Relaxed structures: Cu3AsS4

In Cu3AsS4, one As atom in 4 was replaced by Mn, Cd or Au. All runs used one cell of 32 atoms, in which the atoms and the lattice relaxed.

Cu3AsS4 (Pmn21), relaxed in revPBE0:
{"group": "Pmn2_1", "cell": {"a": 7.48, "b": 6.5, "c": 6.199}, "sites": [["As", "2a", 0, 0.8277, 0.5009], ["Cu", "2a", 0, 0.1526, 0], ["Cu", "4b", 0.2482, 0.3263, 0.4932], ["S", "2a", 0, 0.146, 0.6233], ["S", "2a", 0, 0.822, 0.1442], ["S", "4b", 0.2418, 0.6662, 0.6191]]}

Mn substituting for As in Cu3AsS4 (Pmn21), 1 in 4, spin-polarized, relaxed in r2SCAN:
32
Lattice="0 6.3894 -6.1312 0 -6.3829 -6.1244 -7.3679 0.0033 -6.1278" pbc="T T T"
S -5.51 2.154 -14.551
Cu -5.548 -4.311 -12.317
As -3.687 -1.075 -12.251
Cu -5.501 2.127 -12.303
S -5.51 -2.168 -11.484
S -1.836 -2.125 -11.485
S -3.675 1.031 -11.47
S -5.532 4.261 -11.488
Cu -3.698 -5.344 -9.196
Cu -5.5 -2.125 -9.212
Cu -1.799 -2.087 -9.206
Cu -3.669 1.042 -9.199
Mn 0 1.121 -9.173
Cu -5.569 4.299 -9.21
Cu -1.868 4.261 -9.215
S -5.529 2.147 -8.452
S -1.839 -4.239 -8.448
S -3.665 -1.088 -8.38
S 0 -0.99 -8.407
S -1.858 2.151 -8.423
S -3.703 5.298 -8.384
Cu -1.82 -4.315 -6.189
Cu 0 -1.069 -6.159
Cu -1.866 2.124 -6.175
Cu 0 5.424 -6.17
As -3.681 -1.079 -6.123
S -1.858 -2.171 -5.356
S 0 -5.265 -5.292
S -3.692 1.028 -5.342
S 0 1.096 -5.337
As 0 1.071 -3.087
S 0 -1.04 -2.314

Mn substituting for As in Cu3AsS4 (Pmn21), 1 in 4, spin-polarized, relaxed in PBEsol:
32
Lattice="0 6.3188 -6.068 0 -6.3138 -6.0627 -7.2904 0.0025 -6.0653" pbc="T T T"
S -5.493 2.103 -14.428
Cu -5.505 -4.285 -12.176
Cu -5.435 2.101 -12.188
As -3.649 -1.069 -12.125
S -5.491 -2.162 -11.37
S -1.787 -2.117 -11.368
S -5.503 4.199 -11.371
S -3.636 1.047 -11.345
Cu -3.644 -5.286 -9.096
Cu -5.45 -2.101 -9.128
Cu -1.773 -2.063 -9.12
Cu -3.647 1.03 -9.098
Mn 0 1.123 -9.051
Cu -1.841 4.215 -9.131
Cu -5.517 4.253 -9.123
S 0 -0.906 -8.356
S -1.797 2.1 -8.363
S -1.825 -4.173 -8.339
S -3.627 -1.083 -8.325
S -5.465 2.143 -8.341
S -3.664 5.233 -8.328
Cu -1.785 -4.287 -6.11
As -3.641 -1.072 -6.06
Cu 0 -1.052 -6.111
Cu -1.855 2.099 -6.122
Cu 0 5.376 -6.097
S -1.8 -2.165 -5.304
S -3.654 1.044 -5.279
S 0 1.086 -5.321
S 0 -5.221 -5.133
As 0 1.051 -3.068
S 0 -1.049 -2.268

Cd substituting for As in Cu3AsS4 (Pmn21), 1 in 4, relaxed in r2SCAN:
32
Lattice="0 6.4366 -6.1915 0 -6.4145 -6.1684 -7.4046 0.0111 -6.1799" pbc="T T T"
S -5.401 2.289 -14.591
Cu -5.541 -4.276 -12.45
Cu -5.53 2.169 -12.36
As -3.701 -1.052 -12.349
S -5.518 -2.174 -11.554
S -1.837 -2.101 -11.555
S -3.674 1.07 -11.554
S -5.567 4.324 -11.567
Cu -3.748 -5.369 -9.278
Cu -5.5 -2.093 -9.277
Cu -1.84 -2.13 -9.265
Cu -3.657 1.056 -9.289
Cd 0 1.096 -9.307
Cu -5.564 4.296 -9.276
Cu -1.905 4.333 -9.288
S -5.522 2.135 -8.562
S -1.882 -4.291 -8.55
S -3.659 -1.052 -8.46
S -3.746 5.374 -8.472
S 0 -1.213 -8.399
S -2.003 2.278 -8.411
Cu -1.864 -4.287 -6.27
Cu 0 5.415 -6.261
As -3.703 -1.063 -6.169
Cu 0 -1.092 -6.17
Cu -1.874 2.158 -6.18
S 0 -5.287 -5.58
S -1.887 -2.186 -5.374
S -3.731 1.059 -5.375
S 0 1.096 -5.406
As 0 1.077 -3.116
S 0 -1.072 -2.376

Cd substituting for As in Cu3AsS4 (Pmn21), 1 in 4, relaxed in PBEsol:
32
Lattice="0 6.3796 -6.1431 0 -6.3596 -6.1222 -7.3447 0.01 -6.1327" pbc="T T T"
S -5.362 2.268 -14.475
Cu -5.494 -4.241 -12.356
As -3.674 -1.042 -12.258
Cu -5.489 2.146 -12.258
S -5.504 -2.171 -11.456
S -1.799 -2.101 -11.458
S -3.646 1.095 -11.461
S -5.546 4.268 -11.468
Cu -3.718 -5.32 -9.214
Cu -5.46 -2.071 -9.209
Cu -1.828 -2.112 -9.199
Cu -3.626 1.05 -9.224
Cd 0 1.08 -9.239
Cu -5.517 4.257 -9.21
Cu -1.885 4.299 -9.22
S -1.896 -4.237 -8.469
S -5.449 2.133 -8.48
S -3.631 -1.04 -8.433
S -3.714 5.329 -8.443
S 0 -1.208 -8.33
S -1.983 2.258 -8.342
Cu -1.85 -4.251 -6.223
Cu 0 5.349 -6.212
As -3.671 -1.052 -6.126
Cu 0 -1.087 -6.112
Cu -1.856 2.136 -6.125
S 0 -5.253 -5.544
S 0 1.077 -5.39
S -1.841 -2.181 -5.323
S -3.699 1.085 -5.329
As 0 1.069 -3.084
S 0 -1.092 -2.34

Cd substituting for As in Cu3AsS4 (Pmn21), 1 in 4, relaxed in HSE06:
32
Lattice="0 6.4745 -6.233 0 -6.4307 -6.1873 -7.4661 0.0219 -6.2102" pbc="T T T"
S -5.444 2.308 -14.667
Cu -5.593 -4.29 -12.532
As -3.725 -1.045 -12.387
Cu -5.56 2.195 -12.427
S -5.572 4.394 -11.657
S -5.506 -2.145 -11.632
S -1.894 -2.058 -11.634
S -3.697 1.033 -11.617
Cd 0 1.138 -9.362
Cu -3.779 -5.405 -9.28
Cu -5.522 -2.101 -9.315
Cu -1.843 -2.108 -9.292
Cu -3.687 1.048 -9.303
Cu -5.623 4.344 -9.315
Cu -1.944 4.352 -9.338
S -1.85 -4.309 -8.627
S -5.616 2.143 -8.65
S -2.022 2.286 -8.457
S 0 -1.164 -8.444
S -3.692 -1.07 -8.423
S -3.774 5.382 -8.446
Cu -1.873 -4.312 -6.322
Cu 0 5.506 -6.327
As -3.741 -1.067 -6.177
Cu 0 -1.058 -6.205
Cu -1.906 2.173 -6.217
S 0 -5.261 -5.572
S -1.96 -2.167 -5.422
S -3.769 1.011 -5.407
S 0 1.134 -5.382
As 0 1.09 -3.151
S 0 -1.014 -2.433

Au substituting for As in Cu3AsS4 (Pmn21), 1 in 4, relaxed in r2SCAN:
32
Lattice="0 6.4111 -6.1863 0 -6.3656 -6.139 -7.4032 0.0227 -6.1627" pbc="T T T"
S -5.473 2.232 -14.588
Cu -5.542 -4.24 -12.414
Cu -5.533 2.179 -12.359
As -3.7 -1.026 -12.307
S -5.518 -2.137 -11.513
S -1.835 -2.065 -11.523
S -3.683 1.086 -11.528
S -5.569 4.323 -11.547
Au 0 1.082 -9.337
Cu -5.599 4.322 -9.251
Cu -1.904 4.276 -9.255
Cu -3.737 -5.307 -9.225
Cu -5.5 -2.112 -9.231
Cu -1.804 -2.066 -9.227
Cu -3.666 1.081 -9.249
S -1.884 -4.219 -8.514
S -5.519 2.169 -8.538
S -3.727 5.339 -8.451
S 0 -1.092 -8.36
S -3.676 -1.049 -8.427
S -1.93 2.209 -8.425
Cu -1.861 -4.263 -6.252
Cu 0 5.426 -6.256
Cu -1.87 2.156 -6.196
Cu 0 -1.073 -6.137
As -3.703 -1.049 -6.144
S 0 -5.212 -5.515
S -1.885 -2.16 -5.35
S -3.72 1.063 -5.365
S 0 1.11 -5.379
As 0 1.077 -3.108
S 0 -1.058 -2.361

Au substituting for As in Cu3AsS4 (Pmn21), 1 in 4, relaxed in PBEsol:
32
Lattice="0 6.3584 -6.1289 0 -6.3212 -6.0902 -7.3528 0.0186 -6.1095" pbc="T T T"
S -5.426 2.217 -14.458
Cu -5.508 -4.222 -12.299
As -3.678 -1.028 -12.206
Cu -5.494 2.154 -12.239
S -5.516 -2.143 -11.411
S -1.795 -2.073 -11.417
S -3.659 1.104 -11.423
S -5.558 4.267 -11.437
Cu -3.708 -5.272 -9.157
Cu -5.467 -2.085 -9.162
Cu -1.799 -2.064 -9.155
Cu -3.645 1.068 -9.176
Au 0 1.093 -9.22
Cu -5.554 4.276 -9.174
Cu -1.886 4.255 -9.182
S -1.897 -4.182 -8.424
S -3.646 -1.041 -8.399
S -5.456 2.158 -8.443
S -3.706 5.299 -8.418
S 0 -1.095 -8.305
S -1.927 2.199 -8.349
Cu -1.845 -4.241 -6.19
Cu 0 5.365 -6.195
Cu 0 -1.073 -6.09
As -3.675 -1.047 -6.096
Cu -1.859 2.135 -6.13
S 0 -5.197 -5.454
S 0 1.089 -5.364
S -1.837 -2.161 -5.302
S -3.694 1.086 -5.314
As 0 1.065 -3.076
S 0 -1.086 -2.324
